Relaxed structures: Nb4Ru5Ag

In Nb4Ru5Ag, every Nb atom was replaced by Mo, Ta or W. Each began in the structure of Nb4Ru5Ag, and the atoms and the lattice relaxed within its symmetry.

Mo4Ru5Ag (C2/m), relaxed in PBEsol:
{"group": "C2/m", "cell": {"a": 13.883, "b": 3.917, "c": 5.389, "beta": 100.47}, "sites": [["Ag", "2c", 0, 0, 0.5], ["Mo", "4i", 0.1044, 0.5, 0.8213], ["Mo", "4i", 0.208, 0, 0.6032], ["Ru", "2a", 0, 0, 0], ["Ru", "4i", 0.1003, 0.5, 0.2992], ["Ru", "4i", 0.1954, 0, 0.0966]]}

Ta4Ru5Ag (C2/m), relaxed in PBEsol:
{"group": "C2/m", "cell": {"a": 14.379, "b": 4.205, "c": 5.398, "beta": 108.89}, "sites": [["Ag", "2c", 0, 0, 0.5], ["Ru", "2a", 0, 0, 0], ["Ru", "4i", 0.1164, 0.5, 0.3709], ["Ru", "4i", 0.2019, 0, 0.1194], ["Ta", "4i", 0.0885, 0.5, 0.8636], ["Ta", "4i", 0.2021, 0, 0.6376]]}

W4Ru5Ag (C2/m), relaxed in PBEsol:
{"group": "C2/m", "cell": {"a": 13.923, "b": 3.939, "c": 5.392, "beta": 100.45}, "sites": [["Ag", "2c", 0, 0, 0.5], ["Ru", "2a", 0, 0, 0], ["Ru", "4i", 0.0999, 0.5, 0.3044], ["Ru", "4i", 0.1951, 0, 0.0968], ["W", "4i", 0.104, 0.5, 0.8227], ["W", "4i", 0.207, 0, 0.6039]]}

W4Ru5Ag (C2/m), held on the lattice of Nb4Ru5Ag, relaxed in r2SCAN:
{"group": "C2/m", "cell": {"a": 14.548, "b": 4.24, "c": 5.426, "beta": 109.73}, "sites": [["Ag", "2c", 0, 0, 0.5], ["Ru", "2a", 0, 0, 0], ["Ru", "4i", 0.0985, 0.5, 0.276], ["Ru", "4i", 0.1935, 0, 0.0642], ["W", "4i", 0.1127, 0.5, 0.7924], ["W", "4i", 0.2119, 0, 0.5819]]}

W4Ru5Ag (C2/m), held on the lattice of Nb4Ru5Ag, relaxed in PBEsol:
{"group": "C2/m", "cell": {"a": 14.415, "b": 4.202, "c": 5.401, "beta": 109.35}, "sites": [["Ag", "2c", 0, 0, 0.5], ["Ru", "2a", 0, 0, 0], ["Ru", "4i", 0.1, 0.5, 0.2821], ["Ru", "4i", 0.1948, 0, 0.0718], ["W", "4i", 0.1088, 0.5, 0.8041], ["W", "4i", 0.2095, 0, 0.5845]]}
